Relaxed structures: VZrPt2S8

Hydrostatic pressure was applied to VZrPt2S8. The atoms and the lattice relaxed at each pressure.

VZrPt2S8 (P3m1), at 0.5 GPa, spin-polarized, relaxed in r2SCAN+D3(BJ) (VASP):
{"group": "P3m1", "cell": {"a": 3.525, "c": 21.209}, "sites": [["Pt", "1a", 0, 0, 0.2518], ["Pt", "1a", 0, 0, 0.4883], ["S", "1b", "1/3", "2/3", 0.073], ["S", "1b", "1/3", "2/3", 0.3099], ["S", "1b", "1/3", "2/3", 0.5468], ["S", "1b", "1/3", "2/3", 0.8192], ["S", "1c", "2/3", "1/3", 0.1935], ["S", "1c", "2/3", "1/3", 0.4304], ["S", "1c", "2/3", "1/3", 0.6772], ["S", "1c", "2/3", "1/3", 0.9502], ["V", "1a", 0, 0, 0.0111], ["Zr", "1a", 0, 0, 0.7484]]}

VZrPt2S8 (P3m1), at 0.5 GPa, spin-polarized, relaxed in rev-vdW-DF2 (VASP):
{"group": "P3m1", "cell": {"a": 3.534, "c": 20.91}, "sites": [["Pt", "1a", 0, 0, 0.2532], ["Pt", "1a", 0, 0, 0.4867], ["S", "1b", "1/3", "2/3", 0.0751], ["S", "1b", "1/3", "2/3", 0.3127], ["S", "1b", "1/3", "2/3", 0.5468], ["S", "1b", "1/3", "2/3", 0.82], ["S", "1c", "2/3", "1/3", 0.1933], ["S", "1c", "2/3", "1/3", 0.4275], ["S", "1c", "2/3", "1/3", 0.6749], ["S", "1c", "2/3", "1/3", 0.9502], ["V", "1a", 0, 0, 0.0121], ["Zr", "1a", 0, 0, 0.7476]]}

VZrPt2S8 (P3m1), at 1 GPa, spin-polarized, relaxed in r2SCAN+D3(BJ) (VASP):
{"group": "P3m1", "cell": {"a": 3.522, "c": 20.983}, "sites": [["Pt", "1a", 0, 0, 0.2523], ["Pt", "1a", 0, 0, 0.4876], ["S", "1b", "1/3", "2/3", 0.0742], ["S", "1b", "1/3", "2/3", 0.3109], ["S", "1b", "1/3", "2/3", 0.5467], ["S", "1b", "1/3", "2/3", 0.8197], ["S", "1c", "2/3", "1/3", 0.1934], ["S", "1c", "2/3", "1/3", 0.4291], ["S", "1c", "2/3", "1/3", 0.6762], ["S", "1c", "2/3", "1/3", 0.9502], ["V", "1a", 0, 0, 0.0117], ["Zr", "1a", 0, 0, 0.7481]]}

VZrPt2S8 (P3m1), at 1 GPa, spin-polarized, relaxed in rev-vdW-DF2 (VASP):
{"group": "P3m1", "cell": {"a": 3.53, "c": 20.715}, "sites": [["Pt", "1a", 0, 0, 0.2535], ["Pt", "1a", 0, 0, 0.4865], ["S", "1b", "1/3", "2/3", 0.0758], ["S", "1b", "1/3", "2/3", 0.3135], ["S", "1b", "1/3", "2/3", 0.5472], ["S", "1b", "1/3", "2/3", 0.8205], ["S", "1c", "2/3", "1/3", 0.1931], ["S", "1c", "2/3", "1/3", 0.4267], ["S", "1c", "2/3", "1/3", 0.674], ["S", "1c", "2/3", "1/3", 0.9497], ["V", "1a", 0, 0, 0.0121], ["Zr", "1a", 0, 0, 0.7475]]}

VZrPt2S8 (P3m1), at 1.5 GPa, spin-polarized, relaxed in r2SCAN+D3(BJ) (VASP):
{"group": "P3m1", "cell": {"a": 3.518, "c": 20.794}, "sites": [["Pt", "1a", 0, 0, 0.2526], ["Pt", "1a", 0, 0, 0.4872], ["S", "1b", "1/3", "2/3", 0.075], ["S", "1b", "1/3", "2/3", 0.3117], ["S", "1b", "1/3", "2/3", 0.5469], ["S", "1b", "1/3", "2/3", 0.8201], ["S", "1c", "2/3", "1/3", 0.1932], ["S", "1c", "2/3", "1/3", 0.4283], ["S", "1c", "2/3", "1/3", 0.6753], ["S", "1c", "2/3", "1/3", 0.9499], ["V", "1a", 0, 0, 0.0118], ["Zr", "1a", 0, 0, 0.7479]]}

VZrPt2S8 (P3m1), at 1.5 GPa, spin-polarized, relaxed in rev-vdW-DF2 (VASP):
{"group": "P3m1", "cell": {"a": 3.525, "c": 20.55}, "sites": [["Pt", "1a", 0, 0, 0.2537], ["Pt", "1a", 0, 0, 0.4864], ["S", "1b", "1/3", "2/3", 0.0763], ["S", "1b", "1/3", "2/3", 0.3142], ["S", "1b", "1/3", "2/3", 0.5476], ["S", "1b", "1/3", "2/3", 0.821], ["S", "1c", "2/3", "1/3", 0.1928], ["S", "1c", "2/3", "1/3", 0.4262], ["S", "1c", "2/3", "1/3", 0.6732], ["S", "1c", "2/3", "1/3", 0.9493], ["V", "1a", 0, 0, 0.012], ["Zr", "1a", 0, 0, 0.7473]]}
